Relaxed structures: YLuCl6

In a sheet of YLuCl6, one Cl atom in 24 was replaced by S or Te. All runs used one cell of 32 atoms, in which the atoms and the in-plane lattice relaxed.

S substituting for Cl in a sheet of YLuCl6, 1 in 24, spin-polarized, relaxed in PBEsol:
32
Lattice="13.4947 -0.0958 0 -6.7929 11.773 0 0 0 15.9806" pbc="T T F"
S 2.977 0.576 6.385
Cl -0.875 2.958 6.444
Cl 9.6 0.667 6.513
Cl 9.673 5.045 6.501
Cl 2.984 5.09 6.451
Cl -0.48 6.592 6.468
Cl 6.3 6.594 6.511
Cl 2.506 8.84 6.493
Cl 6.016 2.919 6.598
Cl -4.147 8.923 6.588
Cl 6.236 10.783 6.627
Cl -0.531 10.918 6.585
Lu -1.71 4.881 7.946
Y 1.68 6.818 7.944
Y 11.781 0.885 7.954
Lu 5.058 4.868 7.961
Y 8.441 6.805 8.016
Lu 1.609 10.72 8.011
Y 5.055 0.953 8.074
Lu -5.115 10.799 8.076
Cl 0.517 0.915 9.367
Cl 10.903 2.876 9.428
Cl 4.03 2.976 9.39
Cl 0.413 5.035 9.396
Cl 3.835 6.601 9.425
Cl 7.232 0.658 9.53
Cl 7.133 5.052 9.474
Cl -2.881 6.609 9.457
Cl 7.544 8.742 9.536
Cl 0.775 8.766 9.459
Cl 3.726 10.928 9.47
Cl -3.056 11.044 9.612

Te substituting for Cl in a sheet of YLuCl6, 1 in 24, spin-polarized, relaxed in PBEsol:
32
Lattice="13.5867 -0.0079 0 -6.7625 11.7212 0 0 0 15.9806" pbc="T T F"
Te 2.824 0.925 5.991
Cl -0.849 2.901 6.504
Cl 3.073 5.071 6.508
Cl 9.802 5.078 6.532
Cl -0.418 6.542 6.49
Cl -4.194 8.842 6.52
Cl 2.595 8.806 6.529
Cl -0.394 10.934 6.531
Cl 9.67 0.724 6.55
Cl 6.19 3.014 6.638
Cl 6.377 6.648 6.558
Cl 6.247 10.752 6.663
Y 11.833 0.936 8.016
Y 5.134 1.018 7.995
Lu -1.669 4.854 7.981
Lu 5.162 4.916 8.018
Y 1.733 6.796 7.981
Y 8.55 6.845 8.025
Lu -5.123 10.746 7.992
Lu 1.698 10.708 8.021
Cl 0.485 0.834 9.401
Cl 4.169 2.992 9.423
Cl 0.453 5.02 9.434
Cl -2.995 11.006 9.421
Cl 7.256 0.687 9.52
Cl 11.007 2.959 9.477
Cl 7.236 5.131 9.526
Cl -2.847 6.605 9.457
Cl 3.884 6.614 9.476
Cl 0.817 8.763 9.461
Cl 7.698 8.811 9.529
Cl 3.784 10.935 9.519
